Ba3CaRu2S9 (P-3m1)

This crystal was modelled from Ba3CaRu2O9 (P-3m1) by replacing O by S.

How was it computed?
We optimised the atoms and lattice with plane-wave r2SCAN in VASP, keeping the symmetry. We then ran the hybrid HSE06 (VASP) on the result. For comparison we relaxed it with PBEsol (VASP).

Computing times, on virtual CPUs of a shared Intel Xeon server
Method | k-points | One run
r2SCAN (VASP) | 6×6×4 | not given
r2SCAN (GPAW) | 6×6×4 | 10 min on 8 CPUs
PBEsol (VASP) | 6×6×4 | not given
SCAN (VASP) | 6×6×4 | not given
OFR2 (VASP) | 6×6×4 | not given
HSE06 (VASP) | 6×6×4 | not given
PBEsol+DMFT (w2dynamics) | 6×6×4 | not given
One run is the wall time to compute the 15-atom cell from scratch, at fixed geometry with those k-points, plus any analysis of its bands, orbitals and charges, which differs between methods. HSE06 (VASP) takes its exact exchange from every second k-point along each axis. DMFT's k-points and times are for primitive cells, which can have fewer atoms, and one run covers its bands and all the iterations of its loop.

A machine-learned potential finds that this structure, once disturbed, distorts and gains at least 24 meV per atom. The formation energy's elemental references include the S8 molecule. HSE06 tends to make a metal's bands too wide and its moments too large, so a GGA is often nearer to measurement. The density of states is a broadened average over interpolated bands, and can be 20% or more from the value at the Fermi level itself.

Where are the atoms?
The crystal is trigonal (P-3m1). Its primitive cell in extended XYZ format, in Å:
15
Lattice="6.958 0 0 -3.479 6.0258 0 0 0 8.3574" pbc="T T T"
S 3.479 0 0
S -1.739 3.013 0
S 1.739 3.013 0
S -1.595 4.938 5.76
S 5.074 1.088 2.597
S 0 2.176 5.76
S 3.479 3.85 2.597
S 1.595 4.938 5.76
S 1.884 1.088 2.597
Ca 0 0 4.179
Ru 0 4.017 7.318
Ru 3.479 2.009 1.039
Ba 0 0 0
Ba 0 4.017 2.966
Ba 3.479 2.009 5.391

What does the calculation predict?
Property | Method and value
Formation energy (eV/atom) | r2SCAN gives −1.238, PBEsol gives −1.097
Volume per atom (Å³) | r2SCAN gives 23.36, PBEsol gives 22.49
Density of states within 0.4 eV of E_F (states/eV per atom) | r2SCAN gives 0.72, HSE06 gives 0.49, PBEsol gives 0.72

It has no band gap in r2SCAN, and the states at the Fermi level are mainly S p and Ru d. It has none in HSE06 either. Dynamical mean-field theory (PBEsol+DMFT in w2dynamics; U = 4.8 eV and J = 0.62 eV on Ru d; a static U of 3 eV on S p) describes the paramagnet at 600 K. Such results depend on U and J, and some true Mott insulators stay metals. The paramagnet is a Fermi liquid. It has a mass enhancement of 1.1 and no large unscreened d moment.

What is known of its stability?
At 0 K, the machine-learned potential MACE-MPA-0 finds it unstable, with imaginary vibration at the zone centre (down to 129i cm⁻¹).